Computed properties of Rh2CdPb3 (Fmm2)

The starting structure is that of RhPb2 (I4/mcm), with 1/4 of the Pb replaced by Cd in one ordered arrangement.

We optimised the atoms and lattice with plane-wave PBE in Quantum ESPRESSO, keeping the symmetry. For comparison we relaxed it with the machine-learned potential MACE-MPA-0.

Computing times, on virtual CPUs of a shared server
Method | k-points | One run
PBE (Quantum ESPRESSO) | 8×8×8 | 2 min on 8 CPUs
MACE-MPA-0 | n/a | under 1 s on 1 CPU
One run is the wall time to compute the 6-atom cell from scratch, at fixed geometry with those k-points, plus any analysis of its bands, orbitals and charges, which differs between methods.

The density of states is a broadened average over interpolated bands, and can be 20% or more from the value at the Fermi level itself.

Property | PBE | MACE-MPA-0
Formation energy (eV/atom) | −0.084 | −0.086
Volume per atom (Å³) | 22.00 | 22.01
Bulk modulus (GPa) | n/a | 77
Density of states at E_F (states/eV per atom) | 0.54 | n/a
Highest phonon at Γ (cm⁻¹) | n/a | 137

It has no band gap in PBE, and the states at the Fermi level are mainly Rh d and Pb p.

At 0 K, PBE in the program VASP finds no imaginary vibration at the zone centre.

Orthorhombic, Fmm2 (No. 42), with a = 5.864 Å, b = 9.588 Å, c = 9.390 Å
Rh 8b (1/4, 1/4, 0.252)
Cd 4a (0, 0, 0.827)
Pb 4a (0, 0, 0.169), 8c (0, 0.166, 0.500)